Relaxed structures: ReMoO6

In ReMoO6, a fraction x of the Mo atoms was replaced by Cr. Every composition used one cell of 16 atoms with 2 of these sites, and the atoms and the lattice relaxed.

ReCrO6 (P4/mmm), relaxed in PBEsol (doubtful):
{"group": "P4/mmm", "cell": {"a": 3.677, "c": 7.331}, "sites": [["Cr", "1b", 0, 0, 0.5], ["O", "2e", 0, 0.5, 0.5], ["O", "2f", 0, 0.5, 0], ["O", "2g", 0, 0, 0.2495], ["Re", "1a", 0, 0, 0]]}
